Relaxed structures: Pd3Zn2Al2

Films of Pd3Zn2Al2 were cut with (0001) or (10-11) faces. Each has the bulk's composition, and bare surfaces. Indices refer to the conventional cell of the ordered crystal (R-3m). The in-plane lattice was held at the bulk's, and all atoms relaxed.

The (10-11) surface of Pd3Zn2Al2 (R-3m), 10.8 Å film, relaxed in r2SCAN (VASP):
21
Lattice="4.2351 0 0 -2.1176 6.9624 0 0 0 22.9834" pbc="T T F"
Al 0 1.382 6.671
Pd 2.118 5.92 7.014
Zn 2.118 3.475 7.687
Pd 2.118 0.812 7.818
Zn 0 5.081 8.227
Pd 0 2.528 8.856
Al 2.118 6.827 9.247
Al 2.118 2.09 10.136
Pd 0 6.513 10.528
Zn 0 4.008 11.067
Pd 0 1.305 11.492
Zn 2.118 5.564 11.916
Pd 2.118 3.06 12.456
Al 2.118 0.521 12.847
Al 0 2.746 13.737
Pd 0 0.082 14.127
Zn 2.118 4.492 14.757
Pd 2.118 1.799 15.166
Zn 0 6.097 15.297
Pd 0 3.653 15.969
Al 0 1.229 16.312

The (10-11) surface of Pd3Zn2Al2 (R-3m), 10.8 Å film, relaxed in PBEsol (VASP):
21
Lattice="4.2224 0 0 -2.1112 6.9072 0 0 0 22.9834" pbc="T T F"
Al 0 1.381 6.666
Pd 2.111 5.871 7.013
Zn 2.111 3.439 7.689
Pd 2.111 0.786 7.839
Zn 0 5.023 8.212
Pd 0 2.491 8.866
Al 2.111 6.736 9.255
Al 2.111 2.1 10.142
Pd 0 6.465 10.525
Zn 0 3.977 11.062
Pd 0 1.295 11.492
Zn 2.111 5.52 11.922
Pd 2.111 3.032 12.458
Al 2.111 0.49 12.842
Al 0 2.761 13.728
Pd 0 0.099 14.118
Zn 2.111 4.474 14.771
Pd 2.111 1.804 15.145
Zn 0 6.058 15.295
Pd 0 3.626 15.97
Al 0 1.209 16.317
